Monoclinic Rb3CoO3 from first principles

The starting structure is that of Rb3MnO3 (P21/c), with Mn replaced by Co.

Method
VASP relaxed the atoms and the lattice in PBE+U, with PBE PAW potentials (O, Co, Rb_sv), a 520 eV cutoff, Gaussian smearing of 0.05 eV, U = 3.32 eV on Co d and 4×2×3 k-points along the computed cell's own vectors. r2SCAN was run once at that geometry, with no U, from the same starting spins. The spins are collinear and spin–orbit coupling is left out, so no moment has an orbital part. An atom's moment is the part within a sphere round it, so the atoms' moments needn't add up to the cell's. In a test, such moments on V to Ni lay typically 0.2 to 0.4 μB from measured ordered moments. In a test, a search of spin orders like the one below ended with antiparallel spins for three in four known antiferromagnets, and with parallel ones for seven in eight ferromagnets.

Computing times, on virtual CPUs of a shared Intel Xeon server
Method | k-points | Work | Runs | Total CPU time
PBE+U (VASP) | 4×2×3 | 1 cell of 28 atoms, relaxed | 12 | 17 h
r2SCAN (VASP) | 4×2×3 | 1 cell of 28 atoms, fixed geometry | 1 | 2.4 h
A total includes any relaxation, mostly from another method's geometry, and further runs for band edges, spin states, other properties or references, whose cells and meshes can differ.

The atoms moved far, or the cell changed much in shape, as it relaxed. So its bonds may not be those of the starting structure. The PBE+U formation energy is against the pure elements, each relaxed by the same method but with no U on Co. It includes the fitted corrections of Wang et al. (2021) that the Materials Project uses: −0.687 eV for each O and −1.638 eV for each Co. In a test on known compounds, such values lay typically 0.05 eV per atom from measured enthalpies, and over 0.18 in one case of ten. It doesn't show whether the crystal is stable against other compounds.

Results
Net spin moment of the 28-atom cell: PBE+U gives 0.00 μB, r2SCAN gives 0.00 μB
Formation energy: PBE+U gives −1.480 eV/atom
Volume: PBE+U gives 20.75 Å³ per atom

In PBE+U the state given has antiparallel spins that cancel, and a gap at the computed k-points. Its spins started with sizes of 0.6 μB on Co. The crystal was first relaxed from a start with parallel spins, and two other patterns of signs were then tried at that geometry. The lower lay 2 meV per atom of Co below the first state, so it was relaxed in its turn and is the one given. The first had parallel spins, with a net moment of 16.00 μB for this cell. So small a difference leaves the true order open. The relaxation kept the symmetry of the atoms and their starting spins. Any distortions of under 0.02 Å were then averaged out.

Structure
The crystal is monoclinic (P21/c). Its 28-atom cell in POSCAR format:
Rb3CoO3
1.0
6.7664 0 -0.283
0 11.6199 0
-1.2971 0 7.4443
O Co Rb
12 4 12
Direct
0.7555 0.6278 0.7927
0.2445 0.1278 0.7073
0.2445 0.3722 0.2073
0.7555 0.8722 0.2927
0.3519 0.0078 0.089
0.6481 0.5078 0.411
0.3519 0.4922 0.589
0.6481 0.9922 0.911
0.7687 0.3654 0.7763
0.2313 0.6346 0.2237
0.2313 0.8654 0.7237
0.7687 0.1346 0.2763
0.3474 0.9975 0.8266
0.6526 0.4975 0.6734
0.6526 0.0025 0.1734
0.3474 0.5025 0.3266
0.4974 0.7474 0.0159
0.5026 0.2526 0.9841
0.4974 0.7526 0.5159
0.5026 0.2474 0.4841
0.0104 0.3152 0.5031
0.0104 0.1848 0.0031
0.9896 0.6848 0.4969
0.9896 0.8152 0.9969
0.8341 0.0054 0.6253
0.8341 0.4946 0.1253
0.1659 0.5054 0.8747
0.1659 0.9946 0.3747

Spin moments in μB, in the same order of atoms:
PBE+U: −0.27 0.27 −0.27 0.27 0.28 −0.28 −0.28 0.28 −0.27 −0.27 0.27 0.27 2.92 −2.92 2.92 −2.92 0.00 0.00 0.00 0.00 0.00 0.00 0.00 0.00 0.00 0.00 0.00 0.00
r2SCAN: −0.30 0.30 −0.30 0.30 0.32 −0.32 −0.32 0.32 −0.30 −0.30 0.30 0.30 2.86 −2.86 2.86 −2.86 0.00 0.00 0.00 0.00 0.00 0.00 0.00 0.00 0.00 0.00 0.00 0.00